Relaxed structures: FeWO4Cl

One point defect at a time was put into FeWO4Cl: O vacancy; W vacancy; Cl interstitial. The perfect cell has 28 atoms. Its lattice was held, and the atoms relaxed.

A neutral W vacancy in FeWO4Cl (P4/nmm), 28-atom cell, spin-polarized, not the ground state, relaxed in r2SCAN+rVV10:
{"group": "I-42m", "cell": {"a": 9.434, "c": 10.522}, "sites": [["Cl", "8i", 0.2326, 0.2326, 0.8409], ["Fe", "8i", 0.2468, 0.2468, 0.1339], ["O", "8i", 0.1094, 0.1094, 0.5962], ["O", "8i", 0.1277, 0.1277, 0.1226], ["O", "16j", 0.1059, 0.3897, 0.5987], ["W", "2b", 0, 0, 0.5], ["W", "4c", 0, 0.5, 0]]}

A neutral W vacancy in FeWO4Cl (P4/nmm), 28-atom cell, spin-polarized, not the ground state, relaxed in rVV10:
{"group": "I-42m", "cell": {"a": 9.538, "c": 10.722}, "sites": [["Cl", "8i", 0.2287, 0.2287, 0.8394], ["Fe", "8i", 0.2472, 0.2472, 0.1359], ["O", "8i", 0.1095, 0.1095, 0.5958], ["O", "8i", 0.1275, 0.1275, 0.1259], ["O", "16j", 0.1062, 0.3899, 0.5985], ["W", "2b", 0, 0, 0.5], ["W", "4c", 0, 0.5, 0]]}

A neutral Cl interstitial in FeWO4Cl (P4/nmm), 28-atom cell, spin-polarized, not the ground state, relaxed in r2SCAN+rVV10:
29
Lattice="6.6711 0 5.2609 0 6.6711 5.2609 -6.6711 0 5.2609" pbc="T T T"
Cl -3.077 0.095 3.634
O 1.963 3.066 4.124
Fe 0.034 3.325 4.387
O -1.893 3.594 4.422
O -0.218 1.378 4.454
W -3.336 3.295 5.396
O -5.18 0.109 6.186
O 3.606 1.855 6.195
O 1.502 0.131 6.385
O -3.076 1.825 6.366
O -3.558 4.674 6.491
Cl 0.301 3.546 6.774
Cl -6.174 2.095 6.877
Cl 3.14 6.501 8.906
Fe 0.072 3.319 9.021
O -0.117 1.365 9.236
O -1.854 3.41 9.321
O -6.325 5.27 9.347
O 1.932 3.129 9.577
O 0.168 5.207 9.564
W -3.263 3.264 10.392
W 0.034 6.592 10.665
O 5.23 6.368 11.289
O -3.432 4.728 11.386
O -1.363 6.397 11.771
Fe -3.291 6.582 11.967
Fe 3.413 6.625 11.951
Cl -0.54 3.863 12.303
W 0.044 6.666 15.614

A neutral Cl interstitial in FeWO4Cl (P4/nmm), 28-atom cell, spin-polarized, not the ground state, relaxed in rVV10:
29
Lattice="6.7445 0 5.3612 0 6.7445 5.3612 -6.7445 0 5.3612" pbc="T T T"
Cl -3.101 0.12 3.684
O 1.972 3.089 4.199
O -0.225 1.4 4.546
Fe 0.029 3.352 4.454
O -1.901 3.639 4.534
W -3.374 3.335 5.515
O -5.248 0.114 6.312
O 3.636 1.886 6.309
O 1.521 0.123 6.495
O -3.117 1.84 6.487
O -3.59 4.721 6.637
Cl 0.332 3.615 6.916
Cl -6.244 2.096 7.006
Cl 3.167 6.544 9.058
Fe 0.078 3.358 9.174
O -0.097 1.38 9.398
O -1.869 3.428 9.489
O -6.385 5.313 9.538
O 1.95 3.179 9.774
O 0.152 5.254 9.754
W -3.3 3.299 10.575
W 0.03 6.662 10.871
O 5.274 6.451 11.472
O -3.465 4.794 11.564
O -1.369 6.473 12.006
Fe -3.33 6.649 12.215
Fe 3.453 6.706 12.199
Cl -0.561 3.905 12.572
W 0.044 6.742 15.902
